Relaxed structures: WO3

Biaxial strain was applied to WO3 in the (100) plane. Positive strain is tensile. The atoms and the rest of the lattice relaxed, so that the only stress is the imposed one.

WO3 (P-421m), relaxed in rVV10 (VASP) (doubtful: the cells may differ in a second way, such as a distortion that only some of them made, so their differences needn't come from the stated change):
{"group": "P-42_1m", "cell": {"a": 7.676, "c": 3.931}, "sites": [["O", "4e", 0.2444, 0.7444, 0.5112], ["O", "8f", 0.0059, 0.2509, 0.0047], ["W", "4e", 0.231, 0.731, 0.0558]]}

WO3 (P-421m), relaxed in TM (VASP) (doubtful: the cells may differ in a second way, such as a distortion that only some of them made, so their differences needn't come from the stated change):
{"group": "P-42_1m", "cell": {"a": 7.626, "c": 3.913}, "sites": [["O", "4e", 0.2438, 0.7438, 0.5114], ["O", "8f", 0.0063, 0.2512, 0.006], ["W", "4e", 0.2287, 0.7287, 0.0598]]}

WO3 (P-421m), relaxed in HISS (our DFT code):
{"group": "P-42_1m", "cell": {"a": 7.503, "c": 3.876}, "sites": [["O", "4e", 0.2431, 0.7431, 0.5077], ["O", "8f", 0.0055, 0.2509, 0.0051], ["W", "4e", 0.231, 0.731, 0.0605]]}

WO3 (P-421m), relaxed in vdW-DF-C09 (SIESTA) (doubtful: the cells may differ in a second way, such as a distortion that only some of them made, so their differences needn't come from the stated change):
{"group": "P-42_1m", "cell": {"a": 7.603, "c": 3.877}, "sites": [["O", "4e", 0.245, 0.745, 0.5138], ["O", "8f", 0.0061, 0.2507, 0.0035], ["W", "4e", 0.2324, 0.7324, 0.0529]]}

WO3 (P-421m), -0.75% biaxial strain in the (100) plane, relaxed in HSE06 (our DFT code):
{"group": "P2_12_12", "cell": {"a": 7.486, "b": 7.648, "c": 3.87}, "sites": [["O", "4c", 0.0021, 0.7448, 0.003], ["O", "4c", 0.2465, 0.0074, 0.9929], ["O", "4c", 0.2488, 0.2598, 0.5077], ["W", "4c", 0.2394, 0.2779, 0.0563]]}

WO3 (P-421m), -0.75% biaxial strain in the (100) plane, relaxed in PBEsol (our DFT code):
{"group": "P2_12_12", "cell": {"a": 7.518, "b": 7.635, "c": 3.846}, "sites": [["O", "4c", 0.0032, 0.7315, 0.0027], ["O", "4c", 0.2327, 0.0075, 0.9948], ["O", "4c", 0.249, 0.2575, 0.5109], ["W", "4c", 0.239, 0.2756, 0.0494]]}

WO3 (P-421m), -0.75% biaxial strain in the (100) plane, relaxed in r2SCAN (our DFT code) (doubtful: the cells may differ in a second way, such as a distortion that only some of them made, so their differences needn't come from the stated change):
{"group": "P2_12_12", "cell": {"a": 7.506, "b": 7.551, "c": 3.872}, "sites": [["O", "4c", 0.0046, 0.7167, 0.0042], ["O", "4c", 0.2183, 0.0058, 0.9946], ["O", "4c", 0.2467, 0.2564, 0.5098], ["W", "4c", 0.2351, 0.2738, 0.0556]]}

WO3 (P-421m), -0.75% biaxial strain in the (100) plane, relaxed in r2SCAN+rVV10 (our DFT code) (doubtful: the cells may differ in a second way, such as a distortion that only some of them made, so their differences needn't come from the stated change):
{"group": "P2_12_12", "cell": {"a": 7.427, "b": 7.493, "c": 3.858}, "sites": [["O", "4c", 0.0033, 0.2069, 0.0037], ["O", "4c", 0.2049, 0.493, 0.0052], ["O", "4c", 0.2468, 0.7435, 0.5121], ["W", "4c", 0.2316, 0.7297, 0.0562]]}

WO3 (P-421m), -0.75% biaxial strain in the (100) plane, relaxed in TM (VASP) (doubtful: the cells may differ in a second way, such as a distortion that only some of them made, so their differences needn't come from the stated change):
{"group": "P2_12_12", "cell": {"a": 7.511, "b": 7.569, "c": 3.883}, "sites": [["O", "4c", 0.0035, 0.2068, 0.0051], ["O", "4c", 0.2042, 0.4933, 0.006], ["O", "4c", 0.2471, 0.7444, 0.5122], ["W", "4c", 0.2286, 0.729, 0.0561]]}

WO3 (P-421m), -1.5% biaxial strain in the (100) plane, relaxed in HSE06 (our DFT code):
{"group": "P2_12_12", "cell": {"a": 7.429, "b": 7.733, "c": 3.841}, "sites": [["O", "4c", 0.0004, 0.7408, 0.001], ["O", "4c", 0.2411, 0.0085, 0.9919], ["O", "4c", 0.2491, 0.7617, 0.4912], ["W", "4c", 0.2475, 0.2831, 0.0526]]}

WO3 (P-421m), -1.5% biaxial strain in the (100) plane, relaxed in PBEsol (our DFT code):
{"group": "P2_12_12", "cell": {"a": 7.461, "b": 7.676, "c": 3.817}, "sites": [["O", "4c", 0.0017, 0.7224, 0.0018], ["O", "4c", 0.223, 0.0086, 0.9945], ["O", "4c", 0.2481, 0.7584, 0.4892], ["W", "4c", 0.2439, 0.2799, 0.0439]]}

WO3 (P-421m), -1.5% biaxial strain in the (100) plane, relaxed in r2SCAN (our DFT code) (doubtful: the cells may differ in a second way, such as a distortion that only some of them made, so their differences needn't come from the stated change):
{"group": "P2_12_12", "cell": {"a": 7.449, "b": 7.639, "c": 3.842}, "sites": [["O", "4c", 0.0022, 0.716, 0.0026], ["O", "4c", 0.2165, 0.0077, 0.9933], ["O", "4c", 0.249, 0.7583, 0.49], ["W", "4c", 0.2424, 0.2799, 0.0507]]}

WO3 (P-421m), -1.5% biaxial strain in the (100) plane, relaxed in r2SCAN+rVV10 (our DFT code) (doubtful: the cells may differ in a second way, such as a distortion that only some of them made, so their differences needn't come from the stated change):
{"group": "P2_12_12", "cell": {"a": 7.437, "b": 7.545, "c": 3.829}, "sites": [["O", "4c", 0.0036, 0.706, 0.0032], ["O", "4c", 0.207, 0.0068, 0.9943], ["O", "4c", 0.2499, 0.2559, 0.5114], ["W", "4c", 0.2387, 0.2776, 0.0502]]}

WO3 (P-421m), -1.5% biaxial strain in the (100) plane, relaxed in TM (VASP) (doubtful: the cells may differ in a second way, such as a distortion that only some of them made, so their differences needn't come from the stated change):
{"group": "P2_12_12", "cell": {"a": 7.512, "b": 7.605, "c": 3.854}, "sites": [["O", "4c", 0.0038, 0.7037, 0.0041], ["O", "4c", 0.2056, 0.0062, 0.9934], ["O", "4c", 0.2498, 0.2545, 0.5117], ["W", "4c", 0.2362, 0.2784, 0.0507]]}

WO3 (P-421m), -1.5% biaxial strain in the (100) plane, relaxed in vdW-DF-C09 (SIESTA) (doubtful: the cells may differ in a second way, such as a distortion that only some of them made, so their differences needn't come from the stated change):
{"group": "P2_12_12", "cell": {"a": 7.481, "b": 7.504, "c": 3.826}, "sites": [["O", "4c", 0.0049, 0.6971, 0.0025], ["O", "4c", 0.1981, 0.0052, 0.9964], ["O", "4c", 0.2489, 0.2524, 0.5129], ["W", "4c", 0.2367, 0.2725, 0.0428]]}

WO3 (P-421m), -2.25% biaxial strain in the (100) plane, relaxed in HSE06 (our DFT code) (doubtful: two programs disagree under PBEsol):
{"group": "P2_12_12", "cell": {"a": 7.373, "b": 7.757, "c": 3.811}, "sites": [["O", "4c", 0.0006, 0.7267, 0.001], ["O", "4c", 0.2263, 0.009, 0.9917], ["O", "4c", 0.248, 0.7617, 0.4902], ["W", "4c", 0.2491, 0.2859, 0.0485]]}

WO3 (P-421m), -2.25% biaxial strain in the (100) plane, relaxed in PBEsol (our DFT code) (doubtful: two programs disagree under PBEsol):
{"group": "P2_12_12", "cell": {"a": 7.404, "b": 7.694, "c": 3.788}, "sites": [["O", "4c", 0.0013, 0.7128, 0.0014], ["O", "4c", 0.213, 0.0092, 0.9947], ["O", "4c", 0.2462, 0.7581, 0.4898], ["W", "4c", 0.246, 0.2831, 0.0374]]}

WO3 (P-421m), -2.25% biaxial strain in the (100) plane, relaxed in r2SCAN (our DFT code) (doubtful: two programs disagree under PBEsol):
{"group": "P2_12_12", "cell": {"a": 7.393, "b": 7.683, "c": 3.813}, "sites": [["O", "4c", 0.0014, 0.7115, 0.0017], ["O", "4c", 0.2113, 0.0086, 0.9931], ["O", "4c", 0.2472, 0.7589, 0.4896], ["W", "4c", 0.2464, 0.2836, 0.0458]]}

WO3 (P-421m), -2.25% biaxial strain in the (100) plane, relaxed in rVV10 (VASP) (doubtful: the cells may differ in a second way, such as a distortion that only some of them made, so their differences needn't come from the stated change):
{"group": "P2_12_12", "cell": {"a": 7.501, "b": 7.722, "c": 3.844}, "sites": [["O", "4c", 0.0019, 0.702, 0.002], ["O", "4c", 0.2025, 0.0079, 0.9943], ["O", "4c", 0.2465, 0.7559, 0.4894], ["W", "4c", 0.2433, 0.2814, 0.0401]]}

WO3 (P-421m), -2.25% biaxial strain in the (100) plane, relaxed in r2SCAN+rVV10 (our DFT code) (doubtful: the cells may differ in a second way, such as a distortion that only some of them made, so their differences needn't come from the stated change):
{"group": "P2_12_12", "cell": {"a": 7.38, "b": 7.607, "c": 3.8}, "sites": [["O", "4c", 0.002, 0.7036, 0.0021], ["O", "4c", 0.2038, 0.0083, 0.9938], ["O", "4c", 0.2471, 0.7567, 0.4888], ["W", "4c", 0.244, 0.2821, 0.0444]]}

WO3 (P-421m), -2.25% biaxial strain in the (100) plane, relaxed in TM (VASP) (doubtful: the cells may differ in a second way, such as a distortion that only some of them made, so their differences needn't come from the stated change):
{"group": "P2_12_12", "cell": {"a": 7.454, "b": 7.658, "c": 3.824}, "sites": [["O", "4c", 0.0023, 0.7008, 0.003], ["O", "4c", 0.2022, 0.0078, 0.9929], ["O", "4c", 0.2468, 0.7553, 0.4885], ["W", "4c", 0.2407, 0.2827, 0.0455]]}

WO3 (P-421m), -2.25% biaxial strain in the (100) plane, relaxed in HISS (our DFT code):
{"group": "P2_12_12", "cell": {"a": 7.333, "b": 7.69, "c": 3.791}, "sites": [["O", "4c", 0.0009, 0.7252, 0.0007], ["O", "4c", 0.2246, 0.0096, 0.9923], ["O", "4c", 0.2487, 0.7622, 0.4898], ["W", "4c", 0.2499, 0.7855, 0.9514]]}

WO3 (P-421m), -2.25% biaxial strain in the (100) plane, relaxed in vdW-DF-C09 (SIESTA) (doubtful: the cells may differ in a second way, such as a distortion that only some of them made, so their differences needn't come from the stated change):
{"group": "P2_12_12", "cell": {"a": 7.424, "b": 7.565, "c": 3.796}, "sites": [["O", "4c", 0.0027, 0.6949, 0.0015], ["O", "4c", 0.1953, 0.0075, 0.9963], ["O", "4c", 0.2467, 0.7531, 0.4885], ["W", "4c", 0.2426, 0.278, 0.0352]]}

WO3 (P-421m), -2.25% biaxial strain in the (100) plane, other dimensions held, relaxed in HSE06 (our DFT code):
{"group": "Pbam", "cell": {"a": 7.373, "b": 7.543, "c": 3.811}, "sites": [["O", "4g", 0.0021, 0.7006, 0], ["O", "4g", 0.2021, 0.0081, 0], ["O", "4h", 0.2473, 0.7583, 0.5], ["W", "4g", 0.2402, 0.2827, 0]]}

WO3 (P-421m), -2.25% biaxial strain in the (100) plane, other dimensions held, relaxed in PBEsol (our DFT code):
{"group": "Pbam", "cell": {"a": 7.404, "b": 7.575, "c": 3.788}, "sites": [["O", "4g", 0.0024, 0.7004, 0], ["O", "4g", 0.2014, 0.0084, 0], ["O", "4h", 0.2465, 0.7564, 0.5], ["W", "4g", 0.2418, 0.2806, 0]]}

WO3 (P-421m), -2.25% biaxial strain in the (100) plane, other dimensions held, relaxed in r2SCAN (our DFT code) (doubtful: the cells may differ in a second way, such as a distortion that only some of them made, so their differences needn't come from the stated change):
{"group": "Pbam", "cell": {"a": 7.393, "b": 7.563, "c": 3.813}, "sites": [["O", "4g", 0.0023, 0.6976, 0], ["O", "4g", 0.1988, 0.0079, 0], ["O", "4h", 0.2472, 0.7574, 0.5], ["W", "4g", 0.2408, 0.2821, 0]]}

WO3 (P-421m), -2.25% biaxial strain in the (100) plane, other dimensions held, relaxed in r2SCAN+rVV10 (our DFT code) (doubtful: the cells may differ in a second way, such as a distortion that only some of them made, so their differences needn't come from the stated change):
{"group": "Pbam", "cell": {"a": 7.38, "b": 7.55, "c": 3.8}, "sites": [["O", "4g", 0.0022, 0.6952, 0], ["O", "4g", 0.1963, 0.0078, 0], ["O", "4h", 0.2466, 0.7563, 0.5], ["W", "4g", 0.241, 0.2822, 0]]}

WO3 (P-421m), -2.25% biaxial strain in the (100) plane, other dimensions held, relaxed in TM (VASP) (doubtful: the cells may differ in a second way, such as a distortion that only some of them made, so their differences needn't come from the stated change):
{"group": "Pbam", "cell": {"a": 7.454, "b": 7.626, "c": 3.824}, "sites": [["O", "4g", 0.0019, 0.6937, 0], ["O", "4g", 0.1959, 0.0073, 0], ["O", "4h", 0.2459, 0.755, 0.5], ["W", "4g", 0.2392, 0.2833, 0]]}

WO3 (P-421m), -2.25% biaxial strain in the (100) plane, other dimensions held, relaxed in vdW-DF-C09 (SIESTA) (doubtful: the cells may differ in a second way, such as a distortion that only some of them made, so their differences needn't come from the stated change):
{"group": "Pbam", "cell": {"a": 7.424, "b": 7.595, "c": 3.796}, "sites": [["O", "4g", 0.0025, 0.6934, 0], ["O", "4g", 0.194, 0.0079, 0], ["O", "4h", 0.246, 0.7542, 0.5], ["W", "4g", 0.2427, 0.28, 0]]}
